Relaxed structures: Co7Cu

In Co7Cu, every Cu atom was replaced by Fe, Rh or Pd. Each began in the structure of Co7Cu, and the atoms and the lattice relaxed within its symmetry.

Co7Cu (Imm2), spin-polarized, relaxed in PBEsol:
{"group": "Imm2", "cell": {"a": 2.459, "b": 15.952, "c": 4.277}, "sites": [["Co", "2a", 0, 0, 0.3362], ["Co", "4d", 0, 0.127, 0.6665], ["Co", "4d", 0, 0.249, 0.3319], ["Co", "4d", 0, 0.3738, 0.6658], ["Cu", "2b", 0, 0.5, 0.3353]]}

Co7Rh (Imm2), spin-polarized, relaxed in r2SCAN:
{"group": "Imm2", "cell": {"a": 2.556, "b": 16.235, "c": 4.31}, "sites": [["Co", "2a", 0, 0, 0.6713], ["Co", "4d", 0, 0.1296, 0.3281], ["Co", "4d", 0, 0.249, 0.6783], ["Co", "4d", 0, 0.3738, 0.3207], ["Rh", "2b", 0, 0.5, 0.6744]]}

Co7Pd (Imm2), spin-polarized, relaxed in r2SCAN:
{"group": "Imm2", "cell": {"a": 2.531, "b": 16.318, "c": 4.377}, "sites": [["Co", "2a", 0, 0, 0.6612], ["Co", "4d", 0, 0.1301, 0.3373], ["Co", "4d", 0, 0.2482, 0.6707], ["Co", "4d", 0, 0.3721, 0.3287], ["Pd", "2b", 0, 0.5, 0.6654]]}
